Relaxed structures: GaBNAs

Biaxial strain was applied to GaBNAs in the (0001) plane. Positive strain is tensile. Indices refer to the conventional cell of the ordered crystal (P-6m2). The atoms and the rest of the lattice relaxed, so that the only stress is the imposed one.

GaBNAs (P-6m2), relaxed in PBE+D3(BJ) (Quantum ESPRESSO) (doubtful):
{"group": "P-6m2", "cell": {"a": 3.293, "c": 6.679}, "sites": [["As", "1e", "2/3", "1/3", 0], ["B", "1a", 0, 0, 0], ["Ga", "1b", 0, 0, 0.5], ["N", "1d", "1/3", "2/3", 0.5]]}

GaBNAs (P-6m2), relaxed in LDA (VASP):
{"group": "P-6m2", "cell": {"a": 3.26, "c": 6.667}, "sites": [["As", "1e", "2/3", "1/3", 0], ["B", "1a", 0, 0, 0], ["Ga", "1b", 0, 0, 0.5], ["N", "1d", "1/3", "2/3", 0.5]]}

GaBNAs (P-6m2), -1% biaxial strain in the (0001) plane, relaxed in PBE+D3(BJ) (Quantum ESPRESSO) (doubtful):
{"group": "P-6m2", "cell": {"a": 3.261, "c": 6.685}, "sites": [["As", "1e", "2/3", "1/3", 0], ["B", "1a", 0, 0, 0], ["Ga", "1b", 0, 0, 0.5], ["N", "1d", "1/3", "2/3", 0.5]]}

GaBNAs (P-6m2), -1% biaxial strain in the (0001) plane, relaxed in LDA (VASP):
{"group": "P-6m2", "cell": {"a": 3.227, "c": 6.688}, "sites": [["As", "1e", "2/3", "1/3", 0], ["B", "1a", 0, 0, 0], ["Ga", "1b", 0, 0, 0.5], ["N", "1d", "1/3", "2/3", 0.5]]}

GaBNAs (P-6m2), -0.5% biaxial strain in the (0001) plane, relaxed in PBE+D3(BJ) (Quantum ESPRESSO) (doubtful):
{"group": "P-6m2", "cell": {"a": 3.277, "c": 6.682}, "sites": [["As", "1e", "2/3", "1/3", 0], ["B", "1a", 0, 0, 0], ["Ga", "1b", 0, 0, 0.5], ["N", "1d", "1/3", "2/3", 0.5]]}

GaBNAs (P-6m2), -0.5% biaxial strain in the (0001) plane, relaxed in LDA (VASP):
{"group": "P-6m2", "cell": {"a": 3.244, "c": 6.677}, "sites": [["As", "1e", "2/3", "1/3", 0], ["B", "1a", 0, 0, 0], ["Ga", "1b", 0, 0, 0.5], ["N", "1d", "1/3", "2/3", 0.5]]}

GaBNAs (P-6m2), +0.5% biaxial strain in the (0001) plane, relaxed in PBE+D3(BJ) (Quantum ESPRESSO) (doubtful):
{"group": "P-6m2", "cell": {"a": 3.31, "c": 6.679}, "sites": [["As", "1e", "2/3", "1/3", 0], ["B", "1a", 0, 0, 0], ["Ga", "1b", 0, 0, 0.5], ["N", "1d", "1/3", "2/3", 0.5]]}

GaBNAs (P-6m2), +0.5% biaxial strain in the (0001) plane, relaxed in LDA (VASP):
{"group": "P-6m2", "cell": {"a": 3.276, "c": 6.653}, "sites": [["As", "1e", "2/3", "1/3", 0], ["B", "1a", 0, 0, 0], ["Ga", "1b", 0, 0, 0.5], ["N", "1d", "1/3", "2/3", 0.5]]}

GaBNAs (P-6m2), +1% biaxial strain in the (0001) plane, relaxed in PBE+D3(BJ) (Quantum ESPRESSO) (doubtful):
{"group": "P-6m2", "cell": {"a": 3.326, "c": 6.676}, "sites": [["As", "1e", "2/3", "1/3", 0], ["B", "1a", 0, 0, 0], ["Ga", "1b", 0, 0, 0.5], ["N", "1d", "1/3", "2/3", 0.5]]}

GaBNAs (P-6m2), +1% biaxial strain in the (0001) plane, relaxed in LDA (VASP):
{"group": "P-6m2", "cell": {"a": 3.292, "c": 6.64}, "sites": [["As", "1e", "2/3", "1/3", 0], ["B", "1a", 0, 0, 0], ["Ga", "1b", 0, 0, 0.5], ["N", "1d", "1/3", "2/3", 0.5]]}

GaBNAs (P-6m2), +1% biaxial strain in the (0001) plane, relaxed in r2SCAN+rVV10 (VASP):
{"group": "P-6m2", "cell": {"a": 3.313, "c": 6.879}, "sites": [["As", "1e", "2/3", "1/3", 0], ["B", "1a", 0, 0, 0], ["Ga", "1b", 0, 0, 0.5], ["N", "1d", "1/3", "2/3", 0.5]]}

GaBNAs (P-6m2), +1% biaxial strain in the (0001) plane, other dimensions held, relaxed in PBE+D3(BJ) (Quantum ESPRESSO) (doubtful):
{"group": "P-6m2", "cell": {"a": 3.326, "c": 6.68}, "sites": [["As", "1e", "2/3", "1/3", 0], ["B", "1a", 0, 0, 0], ["Ga", "1b", 0, 0, 0.5], ["N", "1d", "1/3", "2/3", 0.5]]}

GaBNAs (P-6m2), +1% biaxial strain in the (0001) plane, other dimensions held, relaxed in LDA (VASP):
{"group": "P-6m2", "cell": {"a": 3.292, "c": 6.666}, "sites": [["As", "1e", "2/3", "1/3", 0], ["B", "1a", 0, 0, 0], ["Ga", "1b", 0, 0, 0.5], ["N", "1d", "1/3", "2/3", 0.5]]}
